Relaxed structures: InCu3O2

In InCu3O2, one In atom in 4 was replaced by Mn, Zn or Pb. All runs used one cell of 24 atoms, in which the atoms and the lattice relaxed.

Mn substituting for In in InCu3O2 (R-3m), 1 in 4, spin-polarized, relaxed in PBE (VASP):
{"group": "R-3m", "cell": {"a": 11.988, "c": 9.111}, "sites": [["Cu", "18f", 0, 0.25, 0], ["Cu", "18h", 0.0849, 0.1699, 0.7168], ["In", "9e", 0, 0.5, 0], ["Mn", "3a", 0, 0, 0], ["O", "6c", 0, 0, 0.2097], ["O", "18h", 0.011, 0.5055, 0.277]]}

Zn substituting for In in InCu3O2 (R-3m), 1 in 4, relaxed in PBE (VASP):
{"group": "R-3m", "cell": {"a": 11.809, "c": 9.47}, "sites": [["Cu", "18f", 0, 0.2468, 0], ["Cu", "18h", 0.0835, 0.167, 0.699], ["In", "9e", 0, 0.5, 0], ["O", "6c", 0, 0, 0.2166], ["O", "18h", 0.0079, 0.5039, 0.2684], ["Zn", "3a", 0, 0, 0]]}

Pb substituting for In in InCu3O2 (R-3m), 1 in 4, relaxed in PBE (VASP):
{"group": "R-3m", "cell": {"a": 11.841, "c": 9.854}, "sites": [["Cu", "18f", 0, 0.2502, 0], ["Cu", "18h", 0.0834, 0.1668, 0.6673], ["In", "9e", 0, 0.5, 0], ["O", "6c", 0, 0, 0.2567], ["O", "18h", 0.0001, 0.5001, 0.2589], ["Pb", "3a", 0, 0, 0]]}
